Relaxed structures: Mg3CdZn4S8

One point defect at a time was put into Mg3CdZn4S8: S vacancy (site 8 of 8); S interstitial; Cu interstitial. The perfect cell has 32 atoms. Its lattice was held, and the atoms relaxed.

Mg3CdZn4S8 (Cm), relaxed in r2SCAN:
{"group": "Cm", "cell": {"a": 26.522, "b": 3.919, "c": 6.82, "beta": 104.85}, "sites": [["Cd", "2a", 0.4995, 0.5, 0.6637], ["Mg", "2a", 0.1256, 0, 0.451], ["Mg", "2a", 0.1258, 0.5, 0.9662], ["Mg", "2a", 0.2506, 0, 0.9182], ["S", "2a", 0.0887, 0.5, 0.2558], ["S", "2a", 0.0979, 0, 0.7618], ["S", "2a", 0.2209, 0.5, 0.0672], ["S", "2a", 0.222, 0, 0.5451], ["S", "2a", 0.3452, 0.5, 0.5111], ["S", "2a", 0.3459, 0, 0.0143], ["S", "2a", 0.4638, 0, 0.8134], ["S", "2a", 0.4661, 0.5, 0.2835], ["Zn", "2a", 0.2535, 0.5, 0.4201], ["Zn", "2a", 0.3729, 0, 0.7091], ["Zn", "2a", 0.3745, 0.5, 0.2065], ["Zn", "2a", 0.4968, 0, 0.163]]}

Mg3CdZn4S8 (Cm), relaxed in PBEsol:
{"group": "Cm", "cell": {"a": 26.39, "b": 3.898, "c": 6.785, "beta": 104.82}, "sites": [["Cd", "2a", 0.0005, 0, 0.3366], ["Mg", "2a", 0.2492, 0.5, 0.0817], ["Mg", "2a", 0.3743, 0.5, 0.55], ["Mg", "2a", 0.3744, 0, 0.0336], ["S", "2a", 0.034, 0, 0.7159], ["S", "2a", 0.036, 0.5, 0.1872], ["S", "2a", 0.1535, 0.5, 0.9852], ["S", "2a", 0.1545, 0, 0.4885], ["S", "2a", 0.2776, 0.5, 0.4557], ["S", "2a", 0.279, 0, 0.931], ["S", "2a", 0.4026, 0.5, 0.2394], ["S", "2a", 0.4121, 0, 0.7447], ["Zn", "2a", 0.0037, 0.5, 0.8373], ["Zn", "2a", 0.1254, 0, 0.793], ["Zn", "2a", 0.1269, 0.5, 0.2911], ["Zn", "2a", 0.2462, 0, 0.5791]]}

A neutral S vacancy (site 8 of 8) in Mg3CdZn4S8 (Cm), 32-atom cell, relaxed in r2SCAN:
31
Lattice="0 7.8382 0 1.7394 -3.9191 -6.595 -13.261 -1.9595 0.0184" pbc="T T T"
S -2.321 -1.949 -6.38
S -2.306 2.084 -6.345
S -5.853 -3.88 -6.118
S -5.767 0.004 -6.133
Zn -11.631 -0.532 -5.762
Zn 1.278 -2.001 -5.467
Zn -1.974 0.059 -5.167
Zn -1.718 4.027 -4.99
S -9.665 -3.981 -4.907
S -9.548 -0.081 -4.937
S 0.326 -0.02 -4.614
Zn -5.542 0.005 -3.79
Zn -5.544 3.929 -3.789
Mg -8.959 -2.036 -3.591
Mg -8.999 1.914 -3.593
S -3.266 0.035 -3.146
S -3.282 3.954 -3.121
Cd 0.393 4.084 -3.13
S -6.576 -1.952 -2.921
S -6.603 1.961 -2.946
Cd -12.709 -1.859 -2.046
Zn -2.824 1.987 -1.824
Zn -2.879 5.918 -1.815
S -10.497 1.942 -1.709
S -10.241 -1.976 -1.553
S -0.6 5.833 -1.313
S -0.598 2.121 -1.194
Mg -6.419 1.95 -0.472
Mg -6.435 5.931 -0.442
Mg -9.953 0.052 -0.284
Mg -9.848 3.829 -0.322

A neutral S vacancy (site 8 of 8) in Mg3CdZn4S8 (Cm), 32-atom cell, relaxed in PBEsol:
31
Lattice="0 7.7954 0 1.7287 -3.8977 -6.5611 -13.1952 -1.9489 0.0142" pbc="T T T"
S -2.29 -1.931 -6.346
S -2.276 2.089 -6.306
S -5.838 -3.852 -6.079
S -5.739 0.007 -6.095
Zn -11.584 -0.544 -5.742
Zn 1.229 -2.018 -5.423
Zn -1.966 0.069 -5.138
Zn -1.687 4.019 -4.961
S -9.653 -3.972 -4.891
S -9.511 -0.093 -4.923
S 0.314 -0.026 -4.579
Zn -5.512 0.008 -3.768
Zn -5.505 3.912 -3.769
Mg -8.913 -2.041 -3.586
Mg -8.951 1.895 -3.586
S -3.249 0.041 -3.129
S -3.253 3.938 -3.109
Cd 0.393 4.065 -3.098
S -6.532 -1.94 -2.909
S -6.558 1.955 -2.937
Cd -12.649 -1.845 -2.035
Zn -2.801 1.982 -1.82
Zn -2.864 5.892 -1.808
S -10.476 1.926 -1.725
S -10.201 -1.969 -1.556
S -0.593 5.798 -1.32
S -0.587 2.12 -1.188
Mg -6.375 1.941 -0.469
Mg -6.394 5.908 -0.436
Mg -9.924 0.051 -0.286
Mg -9.801 3.796 -0.332

A neutral S interstitial in Mg3CdZn4S8 (Cm), 32-atom cell, relaxed in r2SCAN:
33
Lattice="0 7.8382 0 1.7394 -3.9191 -6.595 -13.261 -1.9595 0.0184" pbc="T T T"
S -2.299 -1.986 -6.512
S -2.419 1.94 -6.549
S -5.777 -3.804 -6.222
S -6.251 0.783 -5.688
Zn 1.385 -1.997 -5.542
Zn 1.354 1.918 -5.549
Zn -1.939 0.002 -5.286
Zn -1.938 3.873 -5.26
S -9.609 -3.97 -4.904
S -9.672 -0.055 -4.931
S 0.329 -0.039 -4.778
S 0.334 3.882 -4.776
Zn -5.521 3.96 -3.895
Zn -5.411 -0.009 -3.738
Mg -8.977 -1.992 -3.639
Mg -8.992 1.894 -3.625
S -3.256 3.904 -3.264
S -3.185 -0.016 -3.243
S -6.543 -1.877 -3.134
S -6.557 1.987 -3.095
Cd 0.53 -0.017 -2.28
Cd 0.513 3.877 -2.279
Zn -2.837 1.966 -1.955
Zn -2.856 5.841 -1.937
S -10.316 -1.956 -1.631
S -10.351 1.869 -1.616
S -0.646 5.851 -1.262
S -0.646 1.926 -1.248
S -7.533 3.751 -0.931
Mg -6.273 1.798 -0.689
Mg -6.495 5.972 -0.661
Mg -10.022 3.878 -0.327
Mg -9.884 -0.044 -0.24

A neutral S interstitial in Mg3CdZn4S8 (Cm), 32-atom cell, relaxed in PBEsol:
33
Lattice="0 7.7954 0 1.7287 -3.8977 -6.5611 -13.1952 -1.9489 0.0142" pbc="T T T"
S -2.275 -1.97 -6.478
S -2.391 1.932 -6.514
S -5.741 -3.771 -6.187
S -6.249 0.806 -5.67
Zn 1.368 -1.988 -5.512
Zn 1.339 1.905 -5.516
Zn -1.926 0.005 -5.257
Zn -1.929 3.855 -5.233
S -9.583 -3.959 -4.874
S -9.641 -0.075 -4.887
S 0.326 -0.042 -4.747
S 0.33 3.858 -4.747
Zn -5.478 3.954 -3.881
Zn -5.373 0.001 -3.746
Mg -8.922 -2.004 -3.602
Mg -8.946 1.874 -3.605
S -3.162 -0.01 -3.228
S -3.231 3.889 -3.247
S -6.49 -1.859 -3.127
S -6.513 1.993 -3.108
Cd 0.522 -0.015 -2.267
Cd 0.51 3.85 -2.267
Zn -2.823 1.959 -1.95
Zn -2.834 5.815 -1.93
S -10.283 -1.963 -1.619
S -10.309 1.829 -1.607
S -0.633 5.816 -1.255
S -0.643 1.915 -1.242
S -7.531 3.747 -0.979
Mg -6.238 1.817 -0.691
Mg -6.45 5.948 -0.662
Mg -10.006 3.83 -0.32
Mg -9.834 -0.07 -0.222

A neutral Cu interstitial in Mg3CdZn4S8 (Cm), 32-atom cell, spin-polarized, relaxed in r2SCAN:
33
Lattice="0 7.8382 0 1.7394 -3.9191 -6.595 -13.261 -1.9595 0.0184" pbc="T T T"
S -2.387 -1.968 -6.485
S -2.385 1.967 -6.496
S -5.775 0.003 -6.199
S -5.858 -3.92 -6.116
Zn 1.319 -1.962 -5.537
Zn 1.433 1.961 -5.503
Zn -1.926 0.007 -5.247
Zn -1.934 3.912 -5.224
S -9.699 -3.923 -4.918
S -9.565 0.001 -4.876
S 0.345 0.015 -4.74
S 0.338 3.905 -4.729
Zn -5.423 -0.003 -3.849
Zn -5.512 3.925 -3.822
Mg -9.031 -2.015 -3.572
Mg -9.02 2.012 -3.571
S -3.19 -0.007 -3.22
S -3.267 3.925 -3.221
S -6.585 -1.909 -2.99
S -6.573 1.912 -2.986
Cd 0.493 0.013 -2.234
Cd 0.517 3.909 -2.224
Cu -7.5 3.919 -2.079
Zn -2.9 1.962 -1.916
Zn -2.856 5.875 -1.899
S -10.353 -1.928 -1.555
S -10.335 1.926 -1.549
S -0.701 1.966 -1.235
S -0.646 5.875 -1.209
Mg -6.467 1.892 -0.495
Mg -6.466 5.949 -0.502
Mg -9.892 3.922 -0.283
Mg -9.957 -0.005 -0.205

A neutral Cu interstitial in Mg3CdZn4S8 (Cm), 32-atom cell, spin-polarized, relaxed in PBEsol:
33
Lattice="0 7.7954 0 1.7287 -3.8977 -6.5611 -13.1952 -1.9489 0.0142" pbc="T T T"
S -2.359 1.956 -6.459
S -2.36 -1.956 -6.45
S -5.76 0.002 -6.173
S -5.837 -3.898 -6.068
Zn 1.307 -1.952 -5.503
Zn 1.383 1.951 -5.485
Zn -1.925 0.005 -5.215
Zn -1.935 3.892 -5.192
S -9.652 -3.901 -4.887
S -9.562 0.001 -4.876
S 0.338 0.011 -4.71
S 0.33 3.887 -4.699
Zn -5.392 -0.003 -3.828
Zn -5.481 3.901 -3.794
Mg -8.988 -1.978 -3.582
Mg -8.978 1.976 -3.583
S -3.168 -0.004 -3.197
S -3.249 3.901 -3.199
S -6.568 -1.906 -2.982
S -6.559 1.908 -2.98
Cd 0.498 0.009 -2.223
Cd 0.522 3.889 -2.213
Cu -7.425 3.897 -2.041
Zn -2.876 1.953 -1.905
Zn -2.846 5.842 -1.894
S -10.292 -1.925 -1.565
S -10.274 1.925 -1.56
S -0.678 1.954 -1.228
S -0.641 5.842 -1.215
Mg -6.426 1.873 -0.492
Mg -6.425 5.925 -0.496
Mg -9.857 3.902 -0.272
Mg -9.907 -0.003 -0.21
